Crystal record: CoAl2SO8 (Cmmm)

CoAl2SO8 was derived from CoAl2TeO8 (Cmmm) by replacing Te by S.

VASP relaxed the cell in HSE06, with PBE PAW potentials (O, Al, S, Co), a 520 eV cutoff, Gaussian smearing of 0.1 eV, 25% exact exchange screened at 0.2 1/Å, and energies, forces and stresses corrected to twice the k-points along each axis by r2SCAN's change. That geometry also served for PBEsol+SOC (VASP). A copy was also relaxed with r2SCAN (VASP).

Computing times, on virtual CPUs of a shared Intel Xeon server
Method | k-points | One run
HSE06 (VASP) | 3×3×2 | 6.4 min on 12 CPUs
r2SCAN (VASP) | 7×7×6 | 3.8 min on 16 CPUs
PBEsol+SOC (VASP) | 7×7×6 | 2.3 min on 8 CPUs
MS1 (VASP) | 7×7×6 | 7.2 min on 4 CPUs
HSEsol (VASP) | 4×4×3 | 11 min on 16 CPUs
One run is the wall time to compute the 12-atom cell from scratch, at fixed geometry with those k-points, plus any analysis of its bands, orbitals and charges, which differs between methods. Semilocal runs correct the energies, forces and stresses of HSE06 (VASP) for a coarse k-mesh, and a single run's time leaves them out.

The formation energy's elemental references include the S8 molecule. The HSE06 k-mesh is coarse, which can put its gap about 0.1 eV off. The density of states is a broadened average over interpolated bands, and can be 20% or more from the value at the Fermi level itself. The spins were started parallel, and another order may lie lower.

data_CoAl2SO8
_symmetry_space_group_name_H-M 'Cmmm'
_symmetry_Int_Tables_number 65
_cell_length_a 5.864
_cell_length_b 6.229
_cell_length_c 5.479
_cell_angle_alpha 90
_cell_angle_beta 90
_cell_angle_gamma 90
loop_
_atom_site_label
_atom_site_fract_x
_atom_site_fract_y
_atom_site_fract_z
O1 0.3023 0 0
O2 0.2867 0 0.5
O3 0 0.1783 0.2781
Al1 0 0.5 0.2528
Co1 0 0 0
S1 0 0 0.5

At 0 K, the machine-learned potential SevenNet-l3i5 finds it unstable, with imaginary vibration at the zone centre (down to 175i cm⁻¹).

Property | HSE06 | r2SCAN | PBEsol+SOC
Band gap (eV) | 1.74 | 0.21 | 0.00
Formation energy (eV/atom) | −1.783 | −1.923 | n/a
Spin moment per atom (μB) | 0.08 | 0.08 | 0.08
Volume per atom (Å³) | 8.34 | 8.41 | n/a
Density of states within 0.4 eV of E_F (states/eV per atom) | n/a | n/a | 0.25

In HSE06 the valence edge is mainly O p. PBEsol+DMFT in the program w2dynamics has no result, as its self-consistent loop didn't settle.